Relaxed structures: Cs2SiF6

In Cs2SiF6, one Si atom in 4 was replaced by Al, In or Sb. All runs used one cell of 36 atoms, in which the atoms and the lattice relaxed.

Al substituting for Si in Cs2SiF6 (Fm-3m), 1 in 4, spin-polarized, relaxed in r2SCAN (our DFT code):
{"group": "Pm-3m", "cell": {"a": 8.905}, "sites": [["Al", "1a", 0, 0, 0], ["Cs", "8g", 0.2505, 0.2505, 0.2505], ["F", "6e", 0, 0, 0.202], ["F", "6f", 0.1909, 0.5, 0.5], ["F", "12h", 0, 0.3092, 0.5], ["Si", "3c", 0, 0.5, 0.5]]}

Al substituting for Si in Cs2SiF6 (Fm-3m), 1 in 4, spin-polarized, relaxed in PBEsol (our DFT code):
{"group": "Pm-3m", "cell": {"a": 8.871}, "sites": [["Al", "1a", 0, 0, 0], ["Cs", "8g", 0.2499, 0.2499, 0.2499], ["F", "6e", 0, 0, 0.2036], ["F", "6f", 0.1925, 0.5, 0.5], ["F", "12h", 0, 0.3076, 0.5], ["Si", "3c", 0, 0.5, 0.5]]}

In substituting for Si in Cs2SiF6 (Fm-3m), 1 in 4, spin-polarized, relaxed in r2SCAN (our DFT code):
{"group": "Pm-3m", "cell": {"a": 8.954}, "sites": [["Cs", "8g", 0.2518, 0.2518, 0.2518], ["F", "6e", 0, 0, 0.2288], ["F", "6f", 0.19, 0.5, 0.5], ["F", "12h", 0, 0.3105, 0.5], ["In", "1a", 0, 0, 0], ["Si", "3c", 0, 0.5, 0.5]]}

In substituting for Si in Cs2SiF6 (Fm-3m), 1 in 4, spin-polarized, relaxed in PBEsol (our DFT code):
{"group": "Pm-3m", "cell": {"a": 8.922}, "sites": [["Cs", "8g", 0.2503, 0.2503, 0.2503], ["F", "6e", 0, 0, 0.2305], ["F", "6f", 0.1914, 0.5, 0.5], ["F", "12h", 0, 0.3089, 0.5], ["In", "1a", 0, 0, 0], ["Si", "3c", 0, 0.5, 0.5]]}

Sb substituting for Si in Cs2SiF6 (Fm-3m), 1 in 4, spin-polarized, relaxed in HSE06 (our DFT code):
{"group": "Pm-3m", "cell": {"a": 9.112}, "sites": [["Cs", "8g", 0.2549, 0.2549, 0.2549], ["F", "6e", 0, 0, 0.2229], ["F", "6f", 0.1871, 0.5, 0.5], ["F", "12h", 0, 0.3141, 0.5], ["Sb", "1a", 0, 0, 0], ["Si", "3c", 0, 0.5, 0.5]]}

Sb substituting for Si in Cs2SiF6 (Fm-3m), 1 in 4, spin-polarized, relaxed in LDA (CP2K):
{"group": "Pm-3m", "cell": {"a": 8.698}, "sites": [["Cs", "8g", 0.2546, 0.2546, 0.2546], ["F", "6e", 0, 0, 0.2354], ["F", "6f", 0.1957, 0.5, 0.5], ["F", "12h", 0, 0.3058, 0.5], ["Sb", "1a", 0, 0, 0], ["Si", "3c", 0, 0.5, 0.5]]}
